Relaxed structures: Cu3NbS4

A uniaxial stress strained Cu3NbS4 along [001]. Positive strain is tensile. Indices refer to the conventional cell of the ordered crystal (P-43m). The atoms and the rest of the lattice relaxed, so that the only stress is the imposed one.

Cu3NbS4 (P-43m), relaxed in AM05+U (VASP):
{"group": "P-43m", "cell": {"a": 5.466}, "sites": [["Cu", "3d", 0, 0, 0.5], ["Nb", "1a", 0, 0, 0], ["S", "4e", 0.242, 0.242, 0.242]]}

Cu3NbS4 (P-43m), relaxed in LDA (SIESTA):
{"group": "P-43m", "cell": {"a": 5.371}, "sites": [["Cu", "3d", 0, 0, 0.5], ["Nb", "1a", 0, 0, 0], ["S", "4e", 0.2481, 0.2481, 0.2481]]}

Cu3NbS4 (P-43m), -1% uniaxial strain along [001], relaxed in PBEsol (GPAW):
{"group": "P-42m", "cell": {"a": 5.442, "c": 5.38}, "sites": [["Cu", "1c", 0, 0, 0.5], ["Cu", "2e", 0, 0.5, 0], ["Nb", "1a", 0, 0, 0], ["S", "4n", 0.2453, 0.2453, 0.246]]}

Cu3NbS4 (P-43m), -1% uniaxial strain along [001], relaxed in r2SCAN (VASP):
{"group": "P-42m", "cell": {"a": 5.491, "c": 5.43}, "sites": [["Cu", "1c", 0, 0, 0.5], ["Cu", "2e", 0, 0.5, 0], ["Nb", "1a", 0, 0, 0], ["S", "4n", 0.2435, 0.2435, 0.2441]]}

Cu3NbS4 (P-43m), -1% uniaxial strain along [001], relaxed in LDA (SIESTA):
{"group": "P-42m", "cell": {"a": 5.378, "c": 5.318}, "sites": [["Cu", "1c", 0, 0, 0.5], ["Cu", "2e", 0, 0.5, 0], ["Nb", "1a", 0, 0, 0], ["S", "4n", 0.2486, 0.2486, 0.2492]]}

Cu3NbS4 (P-43m), +1% uniaxial strain along [001], relaxed in PBEsol (GPAW):
{"group": "P-42m", "cell": {"a": 5.428, "c": 5.489}, "sites": [["Cu", "1c", 0, 0, 0.5], ["Cu", "2e", 0, 0.5, 0], ["Nb", "1a", 0, 0, 0], ["S", "4n", 0.2445, 0.2445, 0.2438]]}

Cu3NbS4 (P-43m), +1% uniaxial strain along [001], relaxed in r2SCAN (VASP):
{"group": "P-42m", "cell": {"a": 5.477, "c": 5.539}, "sites": [["Cu", "1c", 0, 0, 0.5], ["Cu", "2e", 0, 0.5, 0], ["Nb", "1a", 0, 0, 0], ["S", "4n", 0.2427, 0.2427, 0.242]]}

Cu3NbS4 (P-43m), +1% uniaxial strain along [001], relaxed in LDA (SIESTA):
{"group": "P-42m", "cell": {"a": 5.364, "c": 5.425}, "sites": [["Cu", "1c", 0, 0, 0.5], ["Cu", "2e", 0, 0.5, 0], ["Nb", "1a", 0, 0, 0], ["S", "4n", 0.2477, 0.2477, 0.2471]]}

Cu3NbS4 (P-43m), +2% uniaxial strain along [001], relaxed in PBEsol (GPAW):
{"group": "P-42m", "cell": {"a": 5.422, "c": 5.544}, "sites": [["Cu", "1c", 0, 0, 0.5], ["Cu", "2e", 0, 0.5, 0], ["Nb", "1a", 0, 0, 0], ["S", "4n", 0.2441, 0.2441, 0.2427]]}

Cu3NbS4 (P-43m), +2% uniaxial strain along [001], relaxed in AM05+U (VASP):
{"group": "P-42m", "cell": {"a": 5.455, "c": 5.574}, "sites": [["Cu", "1c", 0, 0, 0.5], ["Cu", "2e", 0, 0.5, 0], ["Nb", "1a", 0, 0, 0], ["S", "4n", 0.2413, 0.2413, 0.2397]]}

Cu3NbS4 (P-43m), +2% uniaxial strain along [001], relaxed in r2SCAN (VASP):
{"group": "P-42m", "cell": {"a": 5.471, "c": 5.594}, "sites": [["Cu", "1c", 0, 0, 0.5], ["Cu", "2e", 0, 0.5, 0], ["Nb", "1a", 0, 0, 0], ["S", "4n", 0.2423, 0.2423, 0.2408]]}

Cu3NbS4 (P-43m), +2% uniaxial strain along [001], relaxed in LDA (SIESTA):
{"group": "P-42m", "cell": {"a": 5.358, "c": 5.479}, "sites": [["Cu", "1c", 0, 0, 0.5], ["Cu", "2e", 0, 0.5, 0], ["Nb", "1a", 0, 0, 0], ["S", "4n", 0.2473, 0.2473, 0.246]]}

Cu3NbS4 (P-43m), +2% uniaxial strain along [001], other dimensions held, relaxed in PBEsol (GPAW):
{"group": "P-42m", "cell": {"a": 5.435, "c": 5.544}, "sites": [["Cu", "1c", 0, 0, 0.5], ["Cu", "2e", 0, 0.5, 0], ["Nb", "1a", 0, 0, 0], ["S", "4n", 0.2437, 0.2437, 0.2424]]}

Cu3NbS4 (P-43m), +2% uniaxial strain along [001], other dimensions held, relaxed in r2SCAN (VASP):
{"group": "P-42m", "cell": {"a": 5.485, "c": 5.594}, "sites": [["Cu", "1c", 0, 0, 0.5], ["Cu", "2e", 0, 0.5, 0], ["Nb", "1a", 0, 0, 0], ["S", "4n", 0.2419, 0.2419, 0.2405]]}

Cu3NbS4 (P-43m), +2% uniaxial strain along [001], other dimensions held, relaxed in LDA (SIESTA):
{"group": "P-42m", "cell": {"a": 5.371, "c": 5.479}, "sites": [["Cu", "1c", 0, 0, 0.5], ["Cu", "2e", 0, 0.5, 0], ["Nb", "1a", 0, 0, 0], ["S", "4n", 0.2468, 0.2468, 0.2456]]}
